Relaxed structures: Fe2Co

Films of Fe2Co with (10-10) faces were cut to different thicknesses. Each has the bulk's composition, and bare surfaces. Indices refer to the conventional cell of the ordered crystal (P-3m1). On the cubic axes of the simpler crystal in which Fe and Co aren't told apart, (10-10) is of the type {211}. The in-plane lattice was held at the bulk's, and all atoms relaxed.

Fe2Co (P-3m1), spin-polarized, relaxed in PBEsol:
{"group": "P-3m1", "cell": {"a": 3.965, "c": 4.855}, "sites": [["Co", "2d", "1/3", "2/3", 0.6658], ["Fe", "1a", 0, 0, 0], ["Fe", "1b", 0, 0, 0.5], ["Fe", "2d", "1/3", "2/3", 0.1665]]}

The (10-10) surface of Fe2Co (P-3m1), 3.4 Å film, spin-polarized, relaxed in PBEsol:
6
Lattice="3.9652 0 0 0 4.8547 0 0 0 15.2895" pbc="T T F"
Fe 0 0.949 6.482
Co 0 3.405 6.686
Fe 1.983 0 7.645
Fe 1.983 2.427 7.645
Co 0 1.449 8.604
Fe 0 3.905 8.808

The (10-10) surface of Fe2Co (P-3m1), 3.4 Å film, spin-polarized, relaxed in r2SCAN (doubtful):
6
Lattice="4.0092 0 0 0 4.9219 0 0 0 15.2895" pbc="T T F"
Fe 0 1.235 6.327
Co 0 3.695 6.784
Fe 2.005 0 7.645
Fe 2.005 2.461 7.645
Co 0 1.226 8.505
Fe 0 3.687 8.963

The (10-10) surface of Fe2Co (P-3m1), 6.9 Å film, spin-polarized, relaxed in PBEsol:
12
Lattice="3.9652 0 0 0 4.8547 0 0 0 18.7237" pbc="T T F"
Fe 0 0.903 6.56
Co 0 3.321 6.668
Fe 1.983 2.388 7.594
Fe 1.983 4.831 7.583
Co 0 1.621 8.802
Fe 0 4.057 8.809
Fe 1.983 0.798 9.914
Co 1.983 3.234 9.921
Fe 0 0.024 11.141
Fe 0 2.467 11.13
Co 1.983 1.534 12.056
Fe 1.983 3.952 12.163

The (10-10) surface of Fe2Co (P-3m1), 6.9 Å film, spin-polarized, relaxed in r2SCAN:
12
Lattice="4.0092 0 0 0 4.9219 0 0 0 18.7237" pbc="T T F"
Fe 0 0.922 6.511
Co 0 3.357 6.621
Fe 2.005 4.893 7.545
Fe 2.005 2.419 7.593
Co 0 1.633 8.785
Fe 0 4.102 8.792
Fe 2.005 0.82 9.931
Co 2.005 3.289 9.939
Fe 0 2.503 11.13
Fe 0 0.029 11.179
Co 2.005 1.565 12.102
Fe 2.005 4 12.213

The (10-10) surface of Fe2Co (P-3m1), 10.3 Å film, spin-polarized, relaxed in PBEsol:
18
Lattice="3.9652 0 0 0 4.8547 0 0 0 22.158" pbc="T T F"
Fe 0 0.91 6.56
Co 0 3.33 6.663
Fe 1.983 2.4 7.604
Fe 1.983 4.843 7.597
Co 0 1.614 8.793
Fe 0 4.051 8.801
Fe 1.983 0.799 9.927
Co 1.983 3.223 9.928
Fe 0 0 11.079
Fe 0 2.427 11.079
Co 1.983 1.632 12.23
Fe 1.983 4.056 12.231
Fe 0 0.804 13.357
Co 0 3.24 13.365
Fe 1.983 0.012 14.561
Fe 1.983 2.455 14.554
Co 0 1.525 15.495
Fe 0 3.945 15.598

The (10-10) surface of Fe2Co (P-3m1), 13.7 Å film, spin-polarized, relaxed in PBEsol:
24
Lattice="3.9652 0 0 0 4.8547 0 0 0 25.5922" pbc="T T F"
Fe 0 0.904 6.558
Co 0 3.323 6.659
Fe 1.983 2.398 7.6
Fe 1.983 4.84 7.594
Co 0 1.612 8.792
Fe 0 4.048 8.8
Fe 1.983 0.8 9.925
Co 1.983 3.224 9.924
Fe 0 0.003 11.09
Fe 0 2.43 11.087
Co 1.983 1.624 12.22
Fe 1.983 4.048 12.223
Fe 0 0.807 13.369
Co 0 3.23 13.372
Fe 1.983 2.424 14.505
Fe 1.983 4.852 14.503
Co 0 1.631 15.668
Fe 0 4.055 15.667
Fe 1.983 0.806 16.793
Co 1.983 3.243 16.8
Fe 0 0.015 17.998
Fe 0 2.457 17.992
Co 1.983 1.532 18.933
Fe 1.983 3.95 19.034

The (10-10) surface of Fe2Co (P-3m1), 13.7 Å film, spin-polarized, relaxed in r2SCAN:
24
Lattice="4.0092 0 0 0 4.9219 0 0 0 25.5922" pbc="T T F"
Fe 0 0.932 6.466
Co 0 3.358 6.564
Fe 2.005 4.903 7.511
Fe 2.005 2.429 7.559
Co 0 1.634 8.741
Fe 0 4.101 8.746
Fe 2.005 0.821 9.896
Co 2.005 3.282 9.897
Fe 0 0.003 11.065
Fe 0 2.464 11.063
Co 2.005 1.64 12.215
Fe 2.005 4.099 12.219
Fe 0 0.823 13.373
Co 0 3.282 13.377
Fe 2.005 2.458 14.529
Fe 2.005 4.919 14.528
Co 0 1.64 15.695
Fe 0 4.101 15.696
Fe 2.005 0.821 16.847
Co 2.005 3.288 16.851
Fe 0 2.493 18.033
Fe 0 0.019 18.081
Co 2.005 1.564 19.028
Fe 2.005 3.99 19.126
